Relaxed structures: Ti3Au3Zn3Al2Ga

In Ti3Au3Zn3Al2Ga, every Ti atom was replaced by Zr, Hf or Ta. Each began in the structure of Ti3Au3Zn3Al2Ga, and the atoms and the lattice relaxed within its symmetry.

Ti3Au3Zn3Al2Ga (P-1), relaxed in r2SCAN:
{"group": "P-1", "cell": {"a": 5.673, "b": 8.723, "c": 8.934, "alpha": 65.9, "beta": 72.31, "gamma": 71.27}, "sites": [["Al", "2i", 0.0844, 0.2504, 0.0839], ["Al", "2i", 0.253, 0.7514, 0.2505], ["Au", "1d", 0.5, 0, 0], ["Au", "1g", 0, 0.5, 0.5], ["Au", "2i", 0.1527, 0.0006, 0.6715], ["Au", "2i", 0.3272, 0.4968, 0.8371], ["Ga", "2i", 0.4192, 0.2506, 0.4165], ["Ti", "1a", 0, 0, 0], ["Ti", "1h", 0.5, 0.5, 0.5], ["Ti", "2i", 0.1719, 0.4981, 0.1696], ["Ti", "2i", 0.3418, 0.0014, 0.3366], ["Zn", "2i", 0.0838, 0.7504, 0.5832], ["Zn", "2i", 0.2466, 0.2503, 0.7516], ["Zn", "2i", 0.4129, 0.7498, 0.9188]]}

Ti3Au3Zn3Al2Ga (P-1), relaxed in PBEsol:
{"group": "P-1", "cell": {"a": 5.643, "b": 8.676, "c": 8.898, "alpha": 65.83, "beta": 72.11, "gamma": 71.18}, "sites": [["Al", "2i", 0.0845, 0.2504, 0.0839], ["Al", "2i", 0.2531, 0.7513, 0.2505], ["Au", "1d", 0.5, 0, 0], ["Au", "1g", 0, 0.5, 0.5], ["Au", "2i", 0.1534, 0.0007, 0.6711], ["Au", "2i", 0.3275, 0.4972, 0.8368], ["Ga", "2i", 0.4191, 0.2506, 0.4165], ["Ti", "1a", 0, 0, 0], ["Ti", "1h", 0.5, 0.5, 0.5], ["Ti", "2i", 0.1718, 0.4981, 0.1695], ["Ti", "2i", 0.3416, 0.0013, 0.3366], ["Zn", "2i", 0.0837, 0.7504, 0.5832], ["Zn", "2i", 0.2466, 0.2503, 0.7512], ["Zn", "2i", 0.413, 0.7498, 0.9184]]}

Ti3Au3Zn3Al2Ga (P-1), relaxed in HSE06:
{"group": "P-1", "cell": {"a": 5.696, "b": 8.727, "c": 8.935, "alpha": 66.0, "beta": 72.89, "gamma": 71.42}, "sites": [["Al", "2i", 0.0845, 0.2503, 0.0837], ["Al", "2i", 0.2528, 0.7513, 0.2503], ["Au", "1d", 0.5, 0, 0], ["Au", "1g", 0, 0.5, 0.5], ["Au", "2i", 0.1545, 0.0005, 0.6709], ["Au", "2i", 0.3279, 0.497, 0.8367], ["Ga", "2i", 0.419, 0.2506, 0.4165], ["Ti", "1a", 0, 0, 0], ["Ti", "1h", 0.5, 0.5, 0.5], ["Ti", "2i", 0.1712, 0.4984, 0.1692], ["Ti", "2i", 0.3407, 0.0012, 0.3362], ["Zn", "2i", 0.0836, 0.7504, 0.5832], ["Zn", "2i", 0.2468, 0.2502, 0.7512], ["Zn", "2i", 0.4132, 0.7498, 0.9183]]}

Zr3Au3Zn3Al2Ga (P-1), relaxed in PBEsol:
{"group": "P-1", "cell": {"a": 5.817, "b": 8.989, "c": 9.177, "alpha": 65.94, "beta": 72.02, "gamma": 71.27}, "sites": [["Al", "2i", 0.083, 0.2506, 0.0842], ["Al", "2i", 0.2521, 0.752, 0.2508], ["Au", "1d", 0.5, 0, 0], ["Au", "1g", 0, 0.5, 0.5], ["Au", "2i", 0.1523, 0.0013, 0.6706], ["Au", "2i", 0.3269, 0.4966, 0.837], ["Ga", "2i", 0.4197, 0.2512, 0.4163], ["Zn", "2i", 0.0843, 0.751, 0.5831], ["Zn", "2i", 0.2477, 0.2505, 0.752], ["Zn", "2i", 0.4138, 0.7496, 0.9197], ["Zr", "1a", 0, 0, 0], ["Zr", "1h", 0.5, 0.5, 0.5], ["Zr", "2i", 0.1719, 0.498, 0.1697], ["Zr", "2i", 0.3421, 0.0018, 0.3361]]}

Zr3Au3Zn3Al2Ga (P-1), relaxed in HSE06:
{"group": "P-1", "cell": {"a": 5.877, "b": 9.059, "c": 9.237, "alpha": 66.08, "beta": 72.62, "gamma": 71.44}, "sites": [["Al", "2i", 0.0832, 0.2506, 0.084], ["Al", "2i", 0.2517, 0.7519, 0.2507], ["Au", "1d", 0.5, 0, 0], ["Au", "1g", 0, 0.5, 0.5], ["Au", "2i", 0.1536, 0.0009, 0.6705], ["Au", "2i", 0.3275, 0.4966, 0.8369], ["Ga", "2i", 0.4194, 0.251, 0.4163], ["Zn", "2i", 0.0841, 0.7508, 0.5831], ["Zn", "2i", 0.2478, 0.2504, 0.7519], ["Zn", "2i", 0.414, 0.7496, 0.9194], ["Zr", "1a", 0, 0, 0], ["Zr", "1h", 0.5, 0.5, 0.5], ["Zr", "2i", 0.1713, 0.4983, 0.1693], ["Zr", "2i", 0.341, 0.0016, 0.3357]]}

Hf3Au3Zn3Al2Ga (P-1), relaxed in PBEsol:
{"group": "P-1", "cell": {"a": 5.776, "b": 8.964, "c": 9.112, "alpha": 66.04, "beta": 71.84, "gamma": 71.31}, "sites": [["Al", "2i", 0.0829, 0.2507, 0.0841], ["Al", "2i", 0.2523, 0.7519, 0.2508], ["Au", "1d", 0.5, 0, 0], ["Au", "1g", 0, 0.5, 0.5], ["Au", "2i", 0.1519, 0.0014, 0.6707], ["Au", "2i", 0.3265, 0.4964, 0.8374], ["Ga", "2i", 0.4199, 0.2511, 0.4165], ["Hf", "1a", 0, 0, 0], ["Hf", "1h", 0.5, 0.5, 0.5], ["Hf", "2i", 0.1723, 0.4976, 0.1701], ["Hf", "2i", 0.3425, 0.002, 0.336], ["Zn", "2i", 0.0845, 0.7511, 0.583], ["Zn", "2i", 0.2473, 0.2506, 0.752], ["Zn", "2i", 0.4133, 0.7494, 0.9198]]}

Hf3Au3Zn3Al2Ga (P-1), relaxed in HSE06:
{"group": "P-1", "cell": {"a": 5.838, "b": 9.057, "c": 9.18, "alpha": 66.21, "beta": 72.43, "gamma": 71.51}, "sites": [["Al", "2i", 0.0828, 0.2508, 0.0837], ["Al", "2i", 0.2521, 0.7519, 0.2506], ["Au", "1d", 0.5, 0, 0], ["Au", "1g", 0, 0.5, 0.5], ["Au", "2i", 0.1529, 0.0012, 0.6707], ["Au", "2i", 0.3269, 0.4964, 0.8372], ["Ga", "2i", 0.42, 0.2508, 0.4168], ["Hf", "1a", 0, 0, 0], ["Hf", "1h", 0.5, 0.5, 0.5], ["Hf", "2i", 0.1719, 0.4976, 0.1698], ["Hf", "2i", 0.3412, 0.0024, 0.3353], ["Zn", "2i", 0.0845, 0.7511, 0.5829], ["Zn", "2i", 0.2475, 0.2505, 0.7518], ["Zn", "2i", 0.4133, 0.7494, 0.9198]]}

Ta3Au3Zn3Al2Ga (P-1), relaxed in PBEsol:
{"group": "P-1", "cell": {"a": 5.747, "b": 8.59, "c": 9.043, "alpha": 65.26, "beta": 72.42, "gamma": 70.81}, "sites": [["Al", "2i", 0.0856, 0.2504, 0.0835], ["Al", "2i", 0.2546, 0.7513, 0.25], ["Au", "1d", 0.5, 0, 0], ["Au", "1g", 0, 0.5, 0.5], ["Au", "2i", 0.1487, 0.0005, 0.6729], ["Au", "2i", 0.3258, 0.4966, 0.8377], ["Ga", "2i", 0.4193, 0.2506, 0.4166], ["Ta", "1a", 0, 0, 0], ["Ta", "1h", 0.5, 0.5, 0.5], ["Ta", "2i", 0.1723, 0.4978, 0.1701], ["Ta", "2i", 0.3429, 0.0013, 0.3374], ["Zn", "2i", 0.084, 0.7506, 0.5828], ["Zn", "2i", 0.2469, 0.2504, 0.7509], ["Zn", "2i", 0.4129, 0.7499, 0.9184]]}

Ta3Au3Zn3Al2Ga (P-1), relaxed in HSE06:
{"group": "P-1", "cell": {"a": 5.798, "b": 8.627, "c": 9.079, "alpha": 65.44, "beta": 73.24, "gamma": 71.03}, "sites": [["Al", "2i", 0.0855, 0.2504, 0.0834], ["Al", "2i", 0.2541, 0.7512, 0.2498], ["Au", "1d", 0.5, 0, 0], ["Au", "1g", 0, 0.5, 0.5], ["Au", "2i", 0.1497, 0.0005, 0.6728], ["Au", "2i", 0.3264, 0.4965, 0.8377], ["Ga", "2i", 0.4189, 0.2505, 0.4165], ["Ta", "1a", 0, 0, 0], ["Ta", "1h", 0.5, 0.5, 0.5], ["Ta", "2i", 0.1716, 0.4981, 0.1696], ["Ta", "2i", 0.3419, 0.001, 0.3369], ["Zn", "2i", 0.0839, 0.7504, 0.5829], ["Zn", "2i", 0.2472, 0.2503, 0.7508], ["Zn", "2i", 0.4132, 0.7499, 0.918]]}

Zr3Au3Zn3Al2Ga (P-1), held on the lattice of Ti3Au3Zn3Al2Ga, relaxed in r2SCAN:
{"group": "P-1", "cell": {"a": 5.673, "b": 8.721, "c": 8.933, "alpha": 65.9, "beta": 72.32, "gamma": 71.27}, "sites": [["Al", "2i", 0.083, 0.2505, 0.0841], ["Al", "2i", 0.2519, 0.7517, 0.2506], ["Au", "1d", 0.5, 0, 0], ["Au", "1g", 0, 0.5, 0.5], ["Au", "2i", 0.1546, 0.0011, 0.6699], ["Au", "2i", 0.328, 0.4968, 0.8365], ["Ga", "2i", 0.4197, 0.251, 0.4163], ["Zn", "2i", 0.0842, 0.7507, 0.5832], ["Zn", "2i", 0.2478, 0.2504, 0.7518], ["Zn", "2i", 0.4137, 0.7497, 0.9192], ["Zr", "1a", 0, 0, 0], ["Zr", "1h", 0.5, 0.5, 0.5], ["Zr", "2i", 0.1713, 0.4983, 0.1693], ["Zr", "2i", 0.3408, 0.0016, 0.3356]]}

Zr3Au3Zn3Al2Ga (P-1), held on the lattice of Ti3Au3Zn3Al2Ga, relaxed in PBEsol:
{"group": "P-1", "cell": {"a": 5.643, "b": 8.675, "c": 8.897, "alpha": 65.83, "beta": 72.12, "gamma": 71.19}, "sites": [["Al", "2i", 0.0834, 0.2504, 0.084], ["Al", "2i", 0.2522, 0.7516, 0.2505], ["Au", "1d", 0.5, 0, 0], ["Au", "1g", 0, 0.5, 0.5], ["Au", "2i", 0.1552, 0.0011, 0.6696], ["Au", "2i", 0.3282, 0.4972, 0.8362], ["Ga", "2i", 0.4195, 0.251, 0.4163], ["Zn", "2i", 0.0841, 0.7507, 0.5832], ["Zn", "2i", 0.2477, 0.2504, 0.7515], ["Zn", "2i", 0.4137, 0.7497, 0.9187], ["Zr", "1a", 0, 0, 0], ["Zr", "1h", 0.5, 0.5, 0.5], ["Zr", "2i", 0.1711, 0.4983, 0.1692], ["Zr", "2i", 0.3407, 0.0014, 0.3357]]}

Zr3Au3Zn3Al2Ga (P-1), held on the lattice of Ti3Au3Zn3Al2Ga, relaxed in HSE06:
{"group": "P-1", "cell": {"a": 5.696, "b": 8.727, "c": 8.935, "alpha": 66.0, "beta": 72.88, "gamma": 71.42}, "sites": [["Al", "2i", 0.0834, 0.2505, 0.0838], ["Al", "2i", 0.2521, 0.7516, 0.2503], ["Au", "1d", 0.5, 0, 0], ["Au", "1g", 0, 0.5, 0.5], ["Au", "2i", 0.1562, 0.001, 0.6695], ["Au", "2i", 0.3286, 0.4971, 0.8361], ["Ga", "2i", 0.4195, 0.2508, 0.4162], ["Zn", "2i", 0.0839, 0.7506, 0.5831], ["Zn", "2i", 0.2477, 0.2503, 0.7513], ["Zn", "2i", 0.4138, 0.7497, 0.9186], ["Zr", "1a", 0, 0, 0], ["Zr", "1h", 0.5, 0.5, 0.5], ["Zr", "2i", 0.1708, 0.4986, 0.1689], ["Zr", "2i", 0.3399, 0.0014, 0.3353]]}
